Crystal record: Rh3AgCu4 (P3m1)

The starting structure is that of Rh (P6_3/mmc), with 1/2 of the Rh replaced by Cu and 1/8 of the Rh replaced by Ag in one ordered arrangement.

How was it computed?
We optimised the atoms and lattice with plane-wave PBEsol in VASP, keeping the symmetry. For comparison we relaxed it with the machine-learned potential PET-OMat-S.

Computing times, on virtual CPUs of a shared server
Method | k-points | One run
PBEsol (VASP) | 16×16×2 | 5.1 min on 4 CPUs
PET-OMat-S | n/a | under 1 s on 1 CPU
One run is the wall time to compute the 8-atom cell from scratch, at fixed geometry with those k-points, plus any analysis of its bands, orbitals and charges, which differs between methods.

The density of states is a broadened average over interpolated bands, and can be 20% or more from the value at the Fermi level itself. The spins were started parallel, and another order may lie lower.

What does the calculation predict?
Formation energy (eV/atom): PBEsol gives 0.092, PET-OMat-S gives 0.087
Bulk modulus (GPa): PET-OMat-S gives 162
Density of states within 0.4 eV of E_F (states/eV per atom): PBEsol gives 0.87

What is known of its stability?
At 0 K, PET-OMat-S finds no imaginary vibration at the zone centre. In PBEsol it is unstable against its elements.

Where are the atoms?
The crystal is trigonal (P3m1). Its primitive cell in extended XYZ format, in Å:
8
Lattice="2.6542 0 0 -1.3271 2.2986 0 0 0 17.063" pbc="T T T"
Cu 0 1.532 4.206
Cu 0 1.532 8.697
Cu 1.327 0.766 10.672
Cu 0 0 14.885
Rh 0 1.532 17.006
Rh 1.327 0.766 2.091
Rh 0 1.532 12.778
Ag 0 0 6.449